IrNiCu2 (P4mm)

This crystal was derived from CoNiCu2 (P4mm; itself made from Co by substitution) by replacing Co by Ir.

The geometry is from PBEsol (VASP, 500 eV cutoff) under symmetry constraints. Values from the machine-learned potential SevenNet-l3i5 follow a separate relaxation.

Computing times, on virtual CPUs of a shared server
Method | k-points | One run
PBEsol (VASP) | 14×14×5 | not given
MS2 (GPAW) | 14×14×5 | 2 min on 4 CPUs
SevenNet-l3i5 | n/a | under 1 s on 1 CPU
One run is the wall time to compute the 4-atom cell from scratch, at fixed geometry with those k-points, plus any analysis of its bands, orbitals and charges, which differs between methods.

The properties listed below are for a state with no moment on Ni. The plasma energy is the unscreened one, from the bands' slopes on the Fermi surface, which was sampled on a fine grid of its own, and not on the k-mesh. It is not the plasmon's energy, which is shifted by transitions between bands. Among metals that have been measured, Drude fits to optical data mostly come within 10% of such values for simple and noble metals. They are up to about 40% lower for transition metals and their compounds, and lower still for strongly correlated ones. The mean over directions is a root mean square. Spin-orbit coupling can matter with Ir: in tests on metals with 5d elements, it lowered the plasma energy by 5% typically and 17% at most. The product ρλ of resistivity and mean free path follows from the Fermi surface alone, which was sampled on a fine grid of its own, and not on the k-mesh. It assumes one mean free path λ for all electrons, and gives neither ρ nor λ by itself. The smaller it is, the less resistivity a thin film's or wire's surfaces add. As a guide to real films it is rough: among metals that have been measured, fits to resistivity against thickness match it for some, and are larger for most, at times tenfold. The mean over directions is a harmonic one, and can be far from the value in any one direction: here the values in the basal plane and along c differ by a factor of up to 2.3. Spin-orbit coupling can matter with Ir: in tests on W and Pt, it raised ρλ by 10 to 25%.

{"space_group": "P4mm (No. 99)", "abc_angstrom": [2.611, 2.611, 6.996], "angles": [90, 90, 90], "sites": [["Ir", "1a", 0, 0, 0.9919], ["Ni", "1b", 0.5, 0.5, 0.7429], ["Cu", "1a", 0, 0, 0.5041], ["Cu", "1b", 0.5, 0.5, 0.261]]}

Method | Formation energy (eV/atom) | Volume per atom (Å³) | Drude plasma energy (mean over directions), in eV | Resistivity times mean free path, ρλ (mean over directions), in 10⁻¹⁶ Ω m²
PBEsol | 0.075 | 11.92 | 5.10 | 7.51
SevenNet-l3i5 | 0.113 | 12.53 | n/a | n/a

It has no band gap in PBEsol, and the states at the Fermi level are mainly Ir d and Ni d.

At 0 K, PBEsol finds no imaginary vibration at the zone centre. In PBEsol it is unstable against its elements.